Trigonal Cd2Hg3S3Se2 from first principles

This crystal was built from Mg2Pb3S3Se2 (R-3m; itself made from PbS by substitution) by replacing Mg by Cd, then replacing Pb by Hg.

VASP relaxed the cell in r2SCAN, with PBE PAW potentials (S, Se, Cd, Hg), a 450 eV cutoff, Gaussian smearing of 0.1 eV. That geometry also served for the hybrid HSE06 (VASP). A copy was also relaxed with PBEsol (VASP) and the machine-learned potential MACE-MPA-0.

Computing times, on virtual CPUs of a shared Intel Xeon server
Method | k-points | One run
r2SCAN (VASP) | 8×8×8 | 5.4 min on 12 CPUs
PBEsol (VASP) | 8×8×8 | 4.1 min on 2 CPUs
MS2 (VASP) | 8×8×8 | 17 min on 2 CPUs
mTASK (VASP) | 8×8×8 | 9.2 min on 2 CPUs
HSE06 (VASP) | 8×8×8 | 3.2 h on 16 CPUs
MACE-MPA-0 | n/a | under 1 s on 1 CPU
One run is the wall time to compute the 10-atom cell from scratch, at fixed geometry with those k-points, plus any analysis of its bands, orbitals and charges, which differs between methods. HSE06 (VASP) takes its exact exchange from every second k-point along each axis.

A machine-learned potential finds that this structure, once disturbed, distorts and gains at least 70 meV per atom. The formation energy's elemental references include the S8 molecule. HSE06 tends to make a metal's bands too wide and its moments too large, so a GGA is often nearer to measurement. The density of states is a broadened average over interpolated bands, and can be 20% or more from the value at the Fermi level itself.

data_Cd2Hg3S3Se2
_symmetry_space_group_name_H-M 'R-3m'
_symmetry_Int_Tables_number 166
_cell_length_a 3.954
_cell_length_b 3.954
_cell_length_c 48.63
_cell_angle_alpha 90
_cell_angle_beta 90
_cell_angle_gamma 120
loop_
_atom_site_label
_atom_site_fract_x
_atom_site_fract_y
_atom_site_fract_z
Cd1 0 0 0.3976
S1 0 0 0.5
S2 0 0 0.3003
Se1 0 0 0.0986
Hg1 0 0 0.1991
Hg2 0 0 0

At 0 K, MACE-MPA-0 finds it unstable, with imaginary vibration at the zone centre (down to 96i cm⁻¹).

Property | r2SCAN | HSE06 | PBEsol | MACE-MPA-0
Formation energy (eV/atom) | −0.284 | n/a | −0.221 | −0.183
Volume per atom (Å³) | 21.94 | n/a | 21.20 | 22.66
Density of states at E_F (states/eV per atom) | 0.34 | 0.21 | 0.36 | n/a

It has no band gap in r2SCAN, and the states at the Fermi level are mainly Se p and S p. It has none in HSE06 either.